Relaxed structures: ZnSiN2

In strained ZnSiN2, one N atom in 14 (next to 1 Si) was replaced by C, Ge or Se. All runs used one cell of 28 atoms, in which the atoms and the lattice normal to the strained plane relaxed.

ZnSiN2 (R3m), under -1.2% of biaxial strain in the (0001) plane (on the ordered crystal's own axes), relaxed in PBEsol (Quantum ESPRESSO):
{"group": "R3m", "cell": {"a": 3.022, "c": 15.572}, "sites": [["N", "3a", 0, 0, 0.3872], ["N", "3a", 0, 0, 0.8679], ["Si", "3a", 0, 0, 0.4931], ["Zn", "3a", 0, 0, 0.0018]]}

C substituting for N (next to 1 Si) in ZnSiN2 (R3m), under -1.2% of biaxial strain in the (0001) plane (on the ordered crystal's own axes), 1 in 14, spin-polarized, relaxed in PBEsol (Quantum ESPRESSO):
{"group": "R3", "cell": {"a": 7.995, "c": 15.669}, "sites": [["C", "3a", 0, 0, 0.0444], ["N", "3a", 0, 0, 0.5611], ["N", "9b", 0.0475, 0.8107, 0.7081], ["N", "9b", 0.0476, 0.8078, 0.2284], ["N", "9b", 0.1404, 0.4257, 0.5591], ["N", "9b", 0.1448, 0.4299, 0.0409], ["Si", "3a", 0, 0, 0.934], ["Si", "9b", 0.0485, 0.8099, 0.6023], ["Si", "9b", 0.1428, 0.4284, 0.935], ["Zn", "3a", 0, 0, 0.4278], ["Zn", "9b", 0.0474, 0.809, 0.094], ["Zn", "9b", 0.1412, 0.4266, 0.4265]]}

Ge substituting for N (next to 1 Si) in ZnSiN2 (R3m), under -1.2% of biaxial strain in the (0001) plane (on the ordered crystal's own axes), 1 in 14, spin-polarized, relaxed in PBEsol (Quantum ESPRESSO):
{"group": "R3", "cell": {"a": 7.995, "c": 16.119}, "sites": [["Ge", "3a", 0, 0, 0.0621], ["N", "3a", 0, 0, 0.5608], ["N", "9b", 0.0436, 0.8124, 0.7058], ["N", "9b", 0.049, 0.8035, 0.2303], ["N", "9b", 0.1378, 0.423, 0.5561], ["N", "9b", 0.1449, 0.432, 0.0361], ["Si", "3a", 0, 0, 0.9245], ["Si", "9b", 0.0493, 0.8121, 0.603], ["Si", "9b", 0.1436, 0.4284, 0.9329], ["Zn", "3a", 0, 0, 0.4254], ["Zn", "9b", 0.0417, 0.6086, 0.7701], ["Zn", "9b", 0.1334, 0.4255, 0.4247]]}

Se substituting for N (next to 1 Si) in ZnSiN2 (R3m), under -1.2% of biaxial strain in the (0001) plane (on the ordered crystal's own axes), 1 in 14, relaxed in PBEsol (Quantum ESPRESSO):
{"group": "R3", "cell": {"a": 7.995, "c": 15.998}, "sites": [["N", "3a", 0, 0, 0.5607], ["N", "9b", 0.0426, 0.8095, 0.7061], ["N", "9b", 0.046, 0.8055, 0.2292], ["N", "9b", 0.1362, 0.4206, 0.5583], ["N", "9b", 0.1421, 0.4335, 0.0385], ["Se", "3a", 0, 0, 0.0531], ["Si", "3a", 0, 0, 0.9141], ["Si", "9b", 0.0472, 0.8115, 0.6029], ["Si", "9b", 0.142, 0.43, 0.9351], ["Zn", "3a", 0, 0, 0.4271], ["Zn", "9b", 0.0414, 0.6068, 0.7697], ["Zn", "9b", 0.1371, 0.4307, 0.4253]]}
